Relaxed structures: Mg2SiO4

In Mg2SiO4, every Mg atom was replaced by Zn or Sn. Each began in the structure of Mg2SiO4, and the atoms and the lattice relaxed within its symmetry.

Mg2SiO4 (Fd-3m), relaxed in LDA+U (Quantum ESPRESSO):
{"group": "Fd-3m", "origin": 2, "cell": {"a": 7.993}, "sites": [["Mg", "16c", 0, 0, 0], ["O", "32e", 0.0052, 0.0052, 0.7448], ["Si", "8b", 0.125, 0.125, 0.625]]}

Mg2SiO4 (Fd-3m), relaxed in RPBE (SIESTA):
{"group": "Fd-3m", "origin": 2, "cell": {"a": 8.236}, "sites": [["Mg", "16c", 0, 0, 0], ["O", "32e", 0.0061, 0.0061, 0.7439], ["Si", "8b", 0.125, 0.125, 0.625]]}

Zn2SiO4 (Fd-3m), relaxed in PBEsol (VASP):
{"group": "Fd-3m", "origin": 2, "cell": {"a": 8.161}, "sites": [["O", "32e", 0.0069, 0.0069, 0.7431], ["Si", "8b", 0.125, 0.125, 0.625], ["Zn", "16c", 0, 0, 0]]}

Zn2SiO4 (Fd-3m), relaxed in LDA+U (Quantum ESPRESSO):
{"group": "Fd-3m", "origin": 2, "cell": {"a": 8.067}, "sites": [["O", "32e", 0.0067, 0.0067, 0.7433], ["Si", "8b", 0.125, 0.125, 0.625], ["Zn", "16c", 0, 0, 0]]}

Zn2SiO4 (Fd-3m), relaxed in RPBE (SIESTA):
{"group": "Fd-3m", "origin": 2, "cell": {"a": 8.317}, "sites": [["O", "32e", 0.0076, 0.0076, 0.7424], ["Si", "8b", 0.125, 0.125, 0.625], ["Zn", "16c", 0, 0, 0]]}

Sn2SiO4 (Fd-3m), unstable to distortion according to a learned potential, relaxed in RPBE (SIESTA):
{"group": "Fd-3m", "origin": 2, "cell": {"a": 9.378}, "sites": [["O", "32e", 0.0207, 0.0207, 0.7293], ["Si", "8b", 0.125, 0.125, 0.625], ["Sn", "16c", 0, 0, 0]]}
